Relaxed structures: In2SnS

In In2SnS, a fraction x of the Sn atoms was replaced by Ge. Every composition used one cell of 8 atoms with 2 of these sites, and the atoms and the lattice relaxed.

In2SnS (I-42d), relaxed in OFR2 (VASP):
{"group": "I-42d", "cell": {"a": 6.199, "c": 12.711}, "sites": [["In", "8d", 0.2332, 0.75, 0.625], ["S", "4b", 0, 0, 0.5], ["Sn", "4a", 0, 0, 0]]}

In2SnS (I-42d), relaxed in TPSS (VASP):
{"group": "I-42d", "cell": {"a": 6.289, "c": 12.877}, "sites": [["In", "8d", 0.2337, 0.75, 0.625], ["S", "4b", 0, 0, 0.5], ["Sn", "4a", 0, 0, 0]]}

In2SnS (I-42d), relaxed in HISS (our DFT code):
{"group": "I-42d", "cell": {"a": 6.186, "c": 12.682}, "sites": [["In", "8d", 0.2336, 0.75, 0.625], ["S", "4b", 0, 0, 0.5], ["Sn", "4a", 0, 0, 0]]}

In4SnGeS2 (I-4), relaxed in PBEsol (our DFT code):
{"group": "I-4", "cell": {"a": 6.097, "c": 12.475}, "sites": [["Ge", "2c", 0, 0.5, 0.25], ["In", "8g", 0.2392, 0.2438, 0.3709], ["S", "2b", 0, 0, 0.5], ["S", "2d", 0, 0.5, 0.75], ["Sn", "2a", 0, 0, 0]]}

In4SnGeS2 (I-4), relaxed in OFR2 (VASP):
{"group": "I-4", "cell": {"a": 6.085, "c": 12.488}, "sites": [["Ge", "2c", 0, 0.5, 0.25], ["In", "8g", 0.2392, 0.2455, 0.3709], ["S", "2b", 0, 0, 0.5], ["S", "2d", 0, 0.5, 0.75], ["Sn", "2a", 0, 0, 0]]}

In4SnGeS2 (I-4), relaxed in TPSS (VASP):
{"group": "I-4", "cell": {"a": 6.177, "c": 12.669}, "sites": [["Ge", "2c", 0, 0.5, 0.25], ["In", "8g", 0.2395, 0.2459, 0.371], ["S", "2b", 0, 0, 0.5], ["S", "2d", 0, 0.5, 0.75], ["Sn", "2a", 0, 0, 0]]}

In4SnGeS2 (I-4), relaxed in HSE06 (our DFT code):
{"group": "I-4", "cell": {"a": 6.125, "c": 12.561}, "sites": [["Ge", "2c", 0, 0.5, 0.25], ["In", "8g", 0.2394, 0.2457, 0.3711], ["S", "2b", 0, 0, 0.5], ["S", "2d", 0, 0.5, 0.75], ["Sn", "2a", 0, 0, 0]]}

In4SnGeS2 (I-4), relaxed in HISS (our DFT code):
{"group": "I-4", "cell": {"a": 6.078, "c": 12.465}, "sites": [["Ge", "2c", 0, 0.5, 0.25], ["In", "8g", 0.2394, 0.2457, 0.3711], ["S", "2b", 0, 0, 0.5], ["S", "2d", 0, 0.5, 0.75], ["Sn", "2a", 0, 0, 0]]}

In4SnGeS2 (I-4), relaxed in LDA (CP2K):
{"group": "I-4", "cell": {"a": 6.033, "c": 12.342}, "sites": [["Ge", "2c", 0, 0.5, 0.25], ["In", "8g", 0.2396, 0.2449, 0.3711], ["S", "2b", 0, 0, 0.5], ["S", "2d", 0, 0.5, 0.75], ["Sn", "2a", 0, 0, 0]]}

In2GeS (I-42d), relaxed in r2SCAN (our DFT code):
{"group": "I-42d", "cell": {"a": 6.01, "c": 12.317}, "sites": [["Ge", "4a", 0, 0, 0], ["In", "8d", 0.2419, 0.75, 0.125], ["S", "4b", 0, 0, 0.5]]}

In2GeS (I-42d), relaxed in OFR2 (VASP):
{"group": "I-42d", "cell": {"a": 5.966, "c": 12.234}, "sites": [["Ge", "4a", 0, 0, 0], ["In", "8d", 0.2425, 0.75, 0.125], ["S", "4b", 0, 0, 0.5]]}

In2GeS (I-42d), relaxed in HISS (our DFT code):
{"group": "I-42d", "cell": {"a": 5.972, "c": 12.222}, "sites": [["Ge", "4a", 0, 0, 0], ["In", "8d", 0.2427, 0.75, 0.125], ["S", "4b", 0, 0, 0.5]]}
